Relaxed structures: Sc2Si2O7

In Sc2Si2O7, every Sc atom was replaced by Y or Lu. Each began in the structure of Sc2Si2O7, and the atoms and the lattice relaxed within its symmetry.

Lu2Si2O7 (C2/m), relaxed in r2SCAN:
{"group": "C2/m", "cell": {"a": 6.758, "b": 8.831, "c": 4.727, "beta": 102.09}, "sites": [["Lu", "4g", 0, 0.3076, 0], ["O", "2c", 0, 0, 0.5], ["O", "4i", 0.1155, 0.5, 0.2847], ["O", "8j", 0.2363, 0.1515, 0.2197], ["Si", "4i", 0.22, 0, 0.4113]]}

Y2Si2O7 (C2/m), held on the lattice of Sc2Si2O7, relaxed in r2SCAN:
{"group": "C2/m", "cell": {"a": 6.514, "b": 8.499, "c": 4.688, "beta": 102.8}, "sites": [["O", "2c", 0, 0, 0.5], ["O", "4i", 0.1127, 0.5, 0.2696], ["O", "8j", 0.2498, 0.1558, 0.2408], ["Si", "4i", 0.2284, 0, 0.4233], ["Y", "4g", 0, 0.2978, 0]]}

Y2Si2O7 (C2/m), held on the lattice of Sc2Si2O7, relaxed in PBEsol:
{"group": "C2/m", "cell": {"a": 6.479, "b": 8.488, "c": 4.695, "beta": 102.66}, "sites": [["O", "2c", 0, 0, 0.5], ["O", "4i", 0.1095, 0.5, 0.269], ["O", "8j", 0.2498, 0.3427, 0.7598], ["Si", "4i", 0.2303, 0, 0.4227], ["Y", "4g", 0, 0.2978, 0]]}
